Crystal record: BeCo3O4 (I-42m)

BeCo3O4 was derived from BeZn3O4 (I-42m) by replacing Zn by Co.

VASP relaxed the cell in PBEsol, with PBE PAW potentials (Be, O, Co), a 520 eV cutoff, Gaussian smearing of 0.1 eV. That geometry also served for AM05 (Quantum ESPRESSO). A copy was also relaxed with the machine-learned potential PET-OMat-S.

Computing times, on virtual CPUs of a shared server
Method | k-points | One run
PBEsol (VASP) | 11×11×11 | not given
AM05 (Quantum ESPRESSO) | 11×11×11 | 7.6 min on 8 CPUs
PET-OMat-S | n/a | under 1 s on 1 CPU
One run is the wall time to compute the 8-atom cell from scratch, at fixed geometry with those k-points, plus any analysis of its bands, orbitals and charges, which differs between methods.

The density of states is a broadened average over interpolated bands, and can be 20% or more from the value at the Fermi level itself. PBEsol often misses the gap of magnetic compounds like this one. Bulk BeCo3O4 was computed with parallel spins. At its relaxed geometry under PBEsol, the lower of two antiparallel starts ends about 50 meV per magnetic atom lower, so the moment, gap and stability given are not the ground state's.

The crystal is tetragonal (I-42m). Its primitive cell in POSCAR format:
BeCo3O4
1.0
-2.0971 2.0971 4.2962
2.0971 -2.0971 4.2962
2.0971 2.0971 -4.2962
Be O Co
1 4 3
Direct
0 0 0
0.6683 0.6683 0.5543
0.114 0.114 0.4457
0.886 0.3317 0
0.3317 0.886 0
0.5 0.5 0
0.25 0.75 0.5
0.75 0.25 0.5

Formation energy (eV/atom): PBEsol gives −1.187
Spin moment per atom (μB): PBEsol gives 0.86, AM05 gives 1.08
Volume per atom (Å³): PBEsol gives 9.45, PET-OMat-S gives 10.70
Bulk modulus (GPa): PET-OMat-S gives 136
Density of states at E_F (states/eV per atom): PBEsol gives 0.78, AM05 gives 0.98

It has no band gap in PBEsol, and the states at the Fermi level are mainly Co d. In Quantum ESPRESSO, PBEsol converged to another spin state.

At 0 K, PET-OMat-S finds no imaginary vibration in a supercell of 64 atoms.